Relaxed structures: ScF3

In ScF3, a fraction x of the Sc atoms was replaced by Y. Every composition used one cell of 8 atoms with 2 of these sites, and the atoms and the lattice relaxed.

ScF3 (Pm-3m), relaxed in PBEsol (VASP):
{"group": "Pm-3m", "cell": {"a": 4.026}, "sites": [["F", "3d", 0, 0, 0.5], ["Sc", "1a", 0, 0, 0]]}

YF3 (Pm-3m), relaxed in PBEsol (VASP):
{"group": "Pm-3m", "cell": {"a": 4.331}, "sites": [["F", "3d", 0, 0, 0.5], ["Y", "1a", 0, 0, 0]]}
